Relaxed structures: C

A uniaxial stress strained pure C along [0001]. Positive strain is tensile. The atoms and the rest of the lattice relaxed, so that the only stress is the imposed one.

C (R-3m), relaxed in SCAN+rVV10 (VASP):
{"group": "R-3m", "cell": {"a": 2.453, "c": 20.474}, "sites": [["C", "6c", 0, 0, 0.0817], ["C", "6c", 0, 0, 0.2517]]}

C (R-3m), relaxed in vdW-DF-C09 (SIESTA):
{"group": "R-3m", "cell": {"a": 2.493, "c": 19.352}, "sites": [["C", "6c", 0, 0, 0.081], ["C", "6c", 0, 0, 0.2522]]}

C (R-3m), +1.2% uniaxial strain along [0001], relaxed in r2SCAN+rVV10 (our DFT code):
{"group": "R-3m", "cell": {"a": 2.455, "c": 20.751}, "sites": [["C", "6c", 0, 0, 0.0815], ["C", "6c", 0, 0, 0.2519]]}

C (R-3m), +1.2% uniaxial strain along [0001], relaxed in rVV10 (Quantum ESPRESSO):
{"group": "R-3m", "cell": {"a": 2.477, "c": 20.679}, "sites": [["C", "6c", 0, 0, 0.0817], ["C", "6c", 0, 0, 0.2516]]}

C (R-3m), +1.2% uniaxial strain along [0001], relaxed in LDA (our DFT code):
{"group": "R-3m", "cell": {"a": 2.445, "c": 20.781}, "sites": [["C", "6c", 0, 0, 0.0808], ["C", "6c", 0, 0, 0.2526]]}

C (R-3m), +1.2% uniaxial strain along [0001], relaxed in SCAN+rVV10 (VASP):
{"group": "R-3m", "cell": {"a": 2.453, "c": 20.718}, "sites": [["C", "6c", 0, 0, 0.0817], ["C", "6c", 0, 0, 0.2516]]}

C (R-3m), +1.2% uniaxial strain along [0001], relaxed in vdW-DF-C09 (SIESTA):
{"group": "R-3m", "cell": {"a": 2.494, "c": 19.584}, "sites": [["C", "6c", 0, 0, 0.081], ["C", "6c", 0, 0, 0.2523]]}

C (R-3m), +2.4% uniaxial strain along [0001], relaxed in r2SCAN+rVV10 (our DFT code):
{"group": "R-3m", "cell": {"a": 2.456, "c": 20.997}, "sites": [["C", "6c", 0, 0, 0.0814], ["C", "6c", 0, 0, 0.2519]]}

C (R-3m), +2.4% uniaxial strain along [0001], relaxed in rVV10 (Quantum ESPRESSO):
{"group": "R-3m", "cell": {"a": 2.477, "c": 20.924}, "sites": [["C", "6c", 0, 0, 0.0818], ["C", "6c", 0, 0, 0.2516]]}

C (R-3m), +2.4% uniaxial strain along [0001], relaxed in LDA (our DFT code):
{"group": "R-3m", "cell": {"a": 2.445, "c": 21.027}, "sites": [["C", "6c", 0, 0, 0.0806], ["C", "6c", 0, 0, 0.2527]]}

C (R-3m), +2.4% uniaxial strain along [0001], relaxed in SCAN+rVV10 (VASP):
{"group": "R-3m", "cell": {"a": 2.453, "c": 20.964}, "sites": [["C", "6c", 0, 0, 0.0816], ["C", "6c", 0, 0, 0.2517]]}

C (R-3m), +2.4% uniaxial strain along [0001], relaxed in vdW-DF-C09 (SIESTA):
{"group": "R-3m", "cell": {"a": 2.494, "c": 19.816}, "sites": [["C", "6c", 0, 0, 0.081], ["C", "6c", 0, 0, 0.2523]]}

C (R-3m), +3.6% uniaxial strain along [0001], relaxed in r2SCAN+rVV10 (our DFT code):
{"group": "R-3m", "cell": {"a": 2.456, "c": 21.243}, "sites": [["C", "6c", 0, 0, 0.0814], ["C", "6c", 0, 0, 0.2519]]}

C (R-3m), +3.6% uniaxial strain along [0001], relaxed in rVV10 (Quantum ESPRESSO):
{"group": "R-3m", "cell": {"a": 2.477, "c": 21.169}, "sites": [["C", "6c", 0, 0, 0.0818], ["C", "6c", 0, 0, 0.2515]]}

C (R-3m), +3.6% uniaxial strain along [0001], relaxed in LDA (our DFT code):
{"group": "R-3m", "cell": {"a": 2.445, "c": 21.274}, "sites": [["C", "6c", 0, 0, 0.0805], ["C", "6c", 0, 0, 0.2528]]}

C (R-3m), +3.6% uniaxial strain along [0001], relaxed in SCAN+rVV10 (VASP):
{"group": "R-3m", "cell": {"a": 2.453, "c": 21.21}, "sites": [["C", "6c", 0, 0, 0.0815], ["C", "6c", 0, 0, 0.2518]]}

C (R-3m), +3.6% uniaxial strain along [0001], relaxed in vdW-DF-C09 (SIESTA):
{"group": "R-3m", "cell": {"a": 2.494, "c": 20.049}, "sites": [["C", "6c", 0, 0, 0.0808], ["C", "6c", 0, 0, 0.2524]]}

C (R-3m), +3.6% uniaxial strain along [0001], other dimensions held, relaxed in r2SCAN+rVV10 (our DFT code):
{"group": "R-3m", "cell": {"a": 2.455, "c": 21.243}, "sites": [["C", "6c", 0, 0, 0.0814], ["C", "6c", 0, 0, 0.2519]]}

C (R-3m), +3.6% uniaxial strain along [0001], other dimensions held, relaxed in rVV10 (Quantum ESPRESSO):
{"group": "R-3m", "cell": {"a": 2.477, "c": 21.169}, "sites": [["C", "6c", 0, 0, 0.0818], ["C", "6c", 0, 0, 0.2515]]}

C (R-3m), +3.6% uniaxial strain along [0001], other dimensions held, relaxed in LDA (our DFT code):
{"group": "R-3m", "cell": {"a": 2.445, "c": 21.274}, "sites": [["C", "6c", 0, 0, 0.0805], ["C", "6c", 0, 0, 0.2528]]}

C (R-3m), +3.6% uniaxial strain along [0001], other dimensions held, relaxed in SCAN+rVV10 (VASP):
{"group": "R-3m", "cell": {"a": 2.453, "c": 21.21}, "sites": [["C", "6c", 0, 0, 0.0815], ["C", "6c", 0, 0, 0.2518]]}

C (R-3m), +3.6% uniaxial strain along [0001], other dimensions held, relaxed in vdW-DF-C09 (SIESTA):
{"group": "R-3m", "cell": {"a": 2.493, "c": 20.049}, "sites": [["C", "6c", 0, 0, 0.0809], ["C", "6c", 0, 0, 0.2524]]}
